Relaxed structures: MnCoNi6

A uniaxial stress strained MnCoNi6 along [010]. Positive strain is tensile. Indices refer to the conventional cell of the ordered crystal (Pmm2). The atoms and the rest of the lattice relaxed, so that the only stress is the imposed one.

MnCoNi6 (Pmm2), -1% uniaxial strain along [010], spin-polarized, relaxed in PBEsol (VASP):
{"group": "Pmm2", "cell": {"a": 4.016, "b": 4.886, "c": 4.305}, "sites": [["Co", "1c", 0.5, 0, 0.1617], ["Mn", "1b", 0, 0.5, 0.8337], ["Ni", "1a", 0, 0, 0.8374], ["Ni", "1d", 0.5, 0.5, 0.1729], ["Ni", "2g", 0, 0.247, 0.3343], ["Ni", "2h", 0.5, 0.245, 0.6629]]}

MnCoNi6 (Pmm2), +1% uniaxial strain along [010], spin-polarized, relaxed in PBEsol (VASP):
{"group": "Pmm2", "cell": {"a": 4.002, "b": 4.985, "c": 4.271}, "sites": [["Co", "1c", 0.5, 0, 0.1648], ["Mn", "1b", 0, 0.5, 0.8302], ["Ni", "1a", 0, 0, 0.8345], ["Ni", "1d", 0.5, 0.5, 0.1763], ["Ni", "2g", 0, 0.2463, 0.3311], ["Ni", "2h", 0.5, 0.2441, 0.666]]}

MnCoNi6 (Pmm2), +2% uniaxial strain along [010], spin-polarized, relaxed in PBEsol (VASP):
{"group": "Pmm2", "cell": {"a": 3.994, "b": 5.034, "c": 4.253}, "sites": [["Co", "1c", 0.5, 0, 0.1664], ["Mn", "1b", 0, 0.5, 0.8284], ["Ni", "1a", 0, 0, 0.833], ["Ni", "1d", 0.5, 0.5, 0.1781], ["Ni", "2g", 0, 0.246, 0.3295], ["Ni", "2h", 0.5, 0.2437, 0.6676]]}

MnCoNi6 (Pmm2), +2% uniaxial strain along [010], other dimensions held, spin-polarized, relaxed in PBEsol (VASP):
{"group": "Pmm2", "cell": {"a": 4.009, "b": 5.034, "c": 4.288}, "sites": [["Co", "1c", 0.5, 0, 0.1653], ["Mn", "1b", 0, 0.5, 0.8295], ["Ni", "1a", 0, 0, 0.834], ["Ni", "1d", 0.5, 0.5, 0.1776], ["Ni", "2g", 0, 0.2459, 0.3304], ["Ni", "2h", 0.5, 0.2436, 0.6665]]}
